Crystal record: Ti2WMoC4 (P2/m)

The starting structure is that of WTiC2 (R-3m), with 1/2 of the W replaced by Mo in one ordered arrangement.

The geometry is from r2SCAN (our DFT code, 500 eV cutoff) under symmetry constraints. Values from PBEsol (our DFT code) and the machine-learned potential PET-MAD-S 1.6 follow a separate relaxation.

Computing times, on virtual CPUs of a shared AMD EPYC server
Method | k-points | One run
r2SCAN (our DFT code) | 8×12×7 | 76 s on 1 CPU
PBEsol (our DFT code) | 8×12×7 | 49 s on 1 CPU
r2SCAN-L (VASP) | 8×12×7 | not given
LAK (VASP) | 8×12×7 | not given
HSE06 (our DFT code) | 7×10×6 | 49 s on 4 CPUs
PET-MAD-S 1.6 | n/a | under 1 s on 1 CPU
PBEsol+DMFT (w2dynamics) | 12×8×8 | not given
One run is the wall time to compute the 8-atom cell from scratch, at fixed geometry with those k-points, plus any analysis of its bands, orbitals and charges, which differs between methods. DMFT's k-points and times are for primitive cells, which can have fewer atoms, and one run covers its bands and all the iterations of its loop.

The formation energy's elemental references include diamond-cubic C. The density of states is a broadened average over interpolated bands, and can be 20% or more from the value at the Fermi level itself.

The crystal is monoclinic (P2/m). Its primitive cell in extended XYZ format, in Å:
8
Lattice="5.2933 0 -0.0007 0 3.0555 0 -1.7651 0 5.0357" pbc="T T T"
C -0.012 0 3.763
C 3.54 0 1.272
C 2.658 1.528 3.766
C 0.871 1.528 1.269
Ti 1.764 0 2.517
Ti -0.883 1.528 2.518
Mo 2.647 1.528 0
W 0 0 0

Formation energy (eV/atom): r2SCAN gives −0.575, PBEsol gives −0.534, PET-MAD-S 1.6 gives −0.538
Volume per atom (Å³): r2SCAN gives 10.18, PBEsol gives 9.98, PET-MAD-S 1.6 gives 10.21
Bulk modulus (GPa): PBEsol gives 323, PET-MAD-S 1.6 gives 262
Density of states at E_F (states/eV per atom): r2SCAN gives 0.30, PBEsol gives 0.31
Shear modulus (GPa): PBEsol gives 225, PET-MAD-S 1.6 gives 150
Debye temperature from elasticity (K): PBEsol gives 774, PET-MAD-S 1.6 gives 637

It has no band gap in r2SCAN. It has none in HSE06 either. Dynamical mean-field theory (PBEsol+DMFT in w2dynamics; U = 3.2 eV and J = 0.53 eV on Mo d; U = 3.7 eV and J = 0.57 eV on Ti d) describes the paramagnet at 600 K. Such results depend on U and J. The paramagnet is a Fermi liquid. It has a mass enhancement of 1.1 and no large unscreened d moment.

At 0 K, PBEsol finds an imaginary vibration in a supercell of 128 atoms, which may only come from too few k-points.